Relaxed structures: YSc2In2N5

Films of YSc2In2N5 with (110) faces were cut to different thicknesses. Each has the bulk's composition, and bare surfaces. Indices refer to the conventional cell of the ordered crystal (I4/mmm). The in-plane lattice was held at the bulk's, and all atoms relaxed.

The (110) surface of YSc2In2N5 (I4/mmm), 4.6 Å film, relaxed in r2SCAN (VASP):
20
Lattice="4.6669 0 0 -2.3334 11.639 0 0 0 15.3195" pbc="T T F"
Y 2.333 0 6.416
N 2.333 2.436 6.469
N 0 9.203 6.469
N 0 0 6.585
In 0 2.402 6.554
N 0 4.732 6.608
Sc 2.333 4.679 6.596
N 2.333 6.907 6.608
Sc 0 6.96 6.596
In 2.333 9.237 6.554
N 2.333 0 8.734
Sc 0 4.679 8.723
N 2.333 4.732 8.712
N 0 6.907 8.712
Sc 2.333 6.96 8.723
In 2.333 2.402 8.765
In 0 9.237 8.765
Y 0 0 8.904
N 0 2.436 8.85
N 2.333 9.203 8.85

The (110) surface of YSc2In2N5 (I4/mmm), 4.6 Å film, relaxed in PBEsol (VASP):
20
Lattice="4.6388 0 0 -2.3194 11.5781 0 0 0 15.3195" pbc="T T F"
Y 2.319 0 6.428
N 2.319 2.424 6.466
N 0 9.154 6.466
N 0 0 6.604
In 0 2.391 6.563
N 0 4.718 6.616
Sc 2.319 4.659 6.605
Sc 0 6.919 6.605
N 2.319 6.86 6.616
In 2.319 9.187 6.563
N 2.319 0 8.716
Sc 0 4.659 8.715
N 2.319 4.718 8.703
N 0 6.86 8.703
Sc 2.319 6.919 8.715
In 2.319 2.391 8.757
In 0 9.187 8.757
Y 0 0 8.891
N 0 2.424 8.853
N 2.319 9.154 8.853

The (110) surface of YSc2In2N5 (I4/mmm), 7.0 Å film, relaxed in r2SCAN (VASP):
30
Lattice="4.6669 0 0 -2.3334 11.639 0 0 0 17.639" pbc="T T F"
Y 2.333 0 6.364
N 0 0 6.452
In 0 2.436 6.514
N 2.333 2.441 6.509
N 0 9.198 6.509
In 2.333 9.203 6.514
N 0 4.744 6.615
N 2.333 6.895 6.615
Sc 2.333 4.705 6.653
Sc 0 6.934 6.653
Y 0 0 8.82
N 2.333 0 8.82
In 2.333 2.347 8.82
N 0 2.413 8.82
Sc 0 4.641 8.82
N 2.333 4.73 8.82
N 0 6.909 8.82
Sc 2.333 6.998 8.82
N 2.333 9.226 8.82
In 0 9.292 8.82
N 0 4.744 11.024
Sc 2.333 4.705 10.986
Sc 0 6.934 10.986
N 2.333 6.895 11.024
In 0 2.436 11.125
N 2.333 2.441 11.13
N 0 9.198 11.13
In 2.333 9.203 11.125
N 0 0 11.187
Y 2.333 0 11.275

The (110) surface of YSc2In2N5 (I4/mmm), 7.0 Å film, relaxed in PBEsol (VASP):
30
Lattice="4.6388 0 0 -2.3194 11.5781 0 0 0 17.639" pbc="T T F"
Y 2.319 0 6.393
N 0 0 6.477
In 0 2.422 6.522
N 2.319 2.428 6.514
N 0 9.15 6.514
In 2.319 9.156 6.522
N 0 4.73 6.634
N 2.319 6.849 6.634
Sc 2.319 4.685 6.674
Sc 0 6.893 6.674
Y 0 0 8.82
N 2.319 0 8.82
In 2.319 2.338 8.82
N 0 2.401 8.82
Sc 0 4.614 8.82
N 2.319 4.713 8.82
N 0 6.865 8.82
Sc 2.319 6.964 8.82
In 0 9.24 8.82
N 2.319 9.177 8.82
N 0 4.73 11.005
Sc 2.319 4.685 10.965
N 2.319 6.849 11.005
Sc 0 6.893 10.965
In 0 2.422 11.117
N 2.319 2.428 11.125
N 0 9.15 11.125
In 2.319 9.156 11.117
N 0 0 11.162
Y 2.319 0 11.246

The (110) surface of YSc2In2N5 (I4/mmm), 9.3 Å film, relaxed in r2SCAN (VASP):
40
Lattice="4.6669 0 0 -2.3334 11.639 0 0 0 19.9585" pbc="T T F"
Y 2.333 0 6.319
N 0 0 6.432
In 0 2.456 6.513
N 2.333 2.453 6.486
N 0 9.186 6.486
In 2.333 9.184 6.513
N 0 4.743 6.65
Sc 2.333 4.712 6.676
Sc 0 6.927 6.676
N 2.333 6.896 6.65
N 2.333 0 8.712
Y 0 0 8.764
N 0 2.414 8.841
In 2.333 2.362 8.79
N 2.333 4.729 8.834
N 0 6.91 8.834
N 2.333 9.225 8.841
In 0 9.277 8.79
Sc 0 4.657 8.864
Sc 2.333 6.982 8.864
N 2.333 2.414 11.117
N 0 4.729 11.125
Sc 2.333 4.657 11.095
N 2.333 6.91 11.125
Sc 0 6.982 11.095
N 0 9.225 11.117
N 0 0 11.246
Y 2.333 0 11.195
In 0 2.362 11.169
In 2.333 9.277 11.169
Sc 0 4.712 13.283
N 2.333 4.743 13.308
N 0 6.896 13.308
Sc 2.333 6.927 13.283
In 2.333 2.456 13.445
In 0 9.184 13.445
N 2.333 0 13.526
N 0 2.453 13.472
N 2.333 9.186 13.472
Y 0 0 13.639

The (110) surface of YSc2In2N5 (I4/mmm), 9.3 Å film, relaxed in PBEsol (VASP):
40
Lattice="4.6388 0 0 -2.3194 11.5781 0 0 0 19.9585" pbc="T T F"
Y 2.319 0 6.351
N 0 0 6.467
In 0 2.442 6.531
N 2.319 2.442 6.496
N 0 9.136 6.496
In 2.319 9.136 6.531
N 0 4.728 6.679
Sc 2.319 4.693 6.706
Sc 0 6.885 6.706
N 2.319 6.85 6.679
N 2.319 0 8.713
Y 0 0 8.774
In 2.319 2.349 8.791
N 2.319 4.713 8.844
N 0 6.866 8.844
In 0 9.229 8.791
N 0 2.402 8.851
Sc 0 4.633 8.876
Sc 2.319 6.945 8.876
N 2.319 9.176 8.851
N 2.319 2.402 11.108
Sc 2.319 4.633 11.083
N 0 4.713 11.115
Sc 0 6.945 11.083
N 2.319 6.866 11.115
N 0 9.176 11.108
N 0 0 11.245
Y 2.319 0 11.184
In 0 2.349 11.167
In 2.319 9.229 11.167
Sc 0 4.693 13.252
N 2.319 4.728 13.28
N 0 6.85 13.28
Sc 2.319 6.885 13.252
In 2.319 2.442 13.427
In 0 9.136 13.427
N 2.319 0 13.492
N 0 2.442 13.462
N 2.319 9.136 13.462
Y 0 0 13.608
